Crystal record: TaNb2Si6 (I212121)

This crystal was built from TaNb2Ge6 (C222) by replacing Ge by Si, then rearranging the Nb and Ta atoms into a pattern of space group I212121.

r2SCAN: meta-GGA DFT (our DFT code), gave the structure
HSE06: hybrid DFT (our DFT code), at the r2SCAN geometry
PBEsol: plane-wave DFT (our DFT code), relaxed for itself
PET-MAD-S 1.6: machine-learned potential, relaxed for itself

Computing times, on virtual CPUs of a shared AMD EPYC server
Method | k-points | One run
r2SCAN (our DFT code) | 7×7×7 | 3.7 min on 1 CPU
r2SCAN (VASP) | 7×7×7 | not given
PBEsol (our DFT code) | 7×7×7 | 2.5 min on 1 CPU
MVS (VASP) | 7×7×7 | not given
r2SCAN+rVV10 (our DFT code) | 7×7×7 | 2 min on 1 CPU
HSE06 (our DFT code) | 7×7×7 | 84 s on 16 CPUs
PET-MAD-S 1.6 | n/a | under 1 s on 1 CPU
PBEsol+DMFT (w2dynamics) | 8×8×8 | not given
One run is the wall time to compute the 18-atom cell from scratch, at fixed geometry with those k-points, plus any analysis of its bands, orbitals and charges, which differs between methods. DMFT's k-points and times are for primitive cells, which can have fewer atoms, and one run covers its bands and all the iterations of its loop.

HSE06 tends to make a metal's bands too wide and its moments too large, so a GGA is often nearer to measurement. The density of states is a broadened average over interpolated bands, and can be 20% or more from the value at the Fermi level itself. The k-mesh alone can make changes of about 3% in the density of states, so its trend here is hardly resolved.

Orthorhombic, I212121 (No. 24), with a = 4.788 Å, b = 8.297 Å, c = 13.146 Å
Si 4b (1/4, 0.159, 0), 4b (1/4, 0.842, 0), 8d (0.012, 0.079, 0.1667), 8d (0.012, 0.079, 0.6665)
Nb 4c (0, 1/4, 0.8327), 4b (1/4, 0.501, 0)
Ta 4c (0, 1/4, 0.3334)

Property | Method and value
Formation energy (eV/atom) | r2SCAN gives −0.511, PBEsol gives −0.636, PET-MAD-S 1.6 gives −0.510
Volume per atom (Å³) | r2SCAN gives 14.51, PBEsol gives 14.35, PET-MAD-S 1.6 gives 14.40
Bulk modulus (GPa) | PBEsol gives 191, PET-MAD-S 1.6 gives 163
Density of states within 0.4 eV of E_F (states/eV per atom) | r2SCAN gives 0.30, HSE06 gives 0.25, PBEsol gives 0.32
Shear modulus (GPa) | PBEsol gives 150, PET-MAD-S 1.6 gives 144
Debye temperature from elasticity (K) | PBEsol gives 631, PET-MAD-S 1.6 gives 616

It has no band gap in r2SCAN, and the states at the Fermi level are mainly Nb d and Ta d. It has none in HSE06 either. Dynamical mean-field theory (PBEsol+DMFT in w2dynamics; U = 3 eV and J = 0.48 eV on Nb d) describes the paramagnet at 600 K. Such results depend on U and J. The paramagnet is a Fermi liquid. It has a mass enhancement of 1.0 and no large unscreened d moment.

At 0 K, PBEsol finds no imaginary vibration at the zone centre.